Relaxed structures: Ti2Cu

The amount of Au in Ti2Cu was varied, by putting it in place of one Cu atom in cells of 27 and 15 atoms. In each cell the atoms and the lattice relaxed.

Au substituting for Cu in Ti2Cu (I4/mmm), 11.1% Au, relaxed in r2SCAN (VASP):
{"group": "I4/mmm", "cell": {"a": 8.794, "c": 10.8}, "sites": [["Au", "2a", 0, 0, 0], ["Cu", "8h", 0.1683, 0.1683, 0.5], ["Cu", "8i", 0, 0.3323, 0], ["Ti", "4e", 0, 0, 0.341], ["Ti", "16m", 0.1684, 0.1684, 0.1647], ["Ti", "16n", 0, 0.334, 0.3394]]}

Au substituting for Cu in Ti2Cu (I4/mmm), 11.1% Au, relaxed in PBEsol (GPAW):
{"group": "I4/mmm", "cell": {"a": 8.722, "c": 10.708}, "sites": [["Au", "2a", 0, 0, 0], ["Cu", "8h", 0.1686, 0.1686, 0.5], ["Cu", "8i", 0, 0.3314, 0], ["Ti", "4e", 0, 0, 0.3411], ["Ti", "16m", 0.1684, 0.1684, 0.1654], ["Ti", "16n", 0, 0.3342, 0.3393]]}

Au substituting for Cu in Ti2Cu (I4/mmm), 20% Au, relaxed in r2SCAN (VASP):
{"group": "I4/m", "cell": {"a": 6.576, "c": 10.847}, "sites": [["Au", "2a", 0, 0, 0], ["Cu", "8h", 0.0965, 0.6996, 0.5], ["Ti", "4e", 0, 0, 0.3389], ["Ti", "16i", 0.1031, 0.6956, 0.1633]]}

Au substituting for Cu in Ti2Cu (I4/mmm), 20% Au, relaxed in PBEsol (GPAW):
{"group": "I4/m", "cell": {"a": 6.522, "c": 10.756}, "sites": [["Au", "2a", 0, 0, 0], ["Cu", "8h", 0.0973, 0.6996, 0.5], ["Ti", "4e", 0, 0, 0.3381], ["Ti", "16i", 0.1032, 0.6952, 0.1636]]}
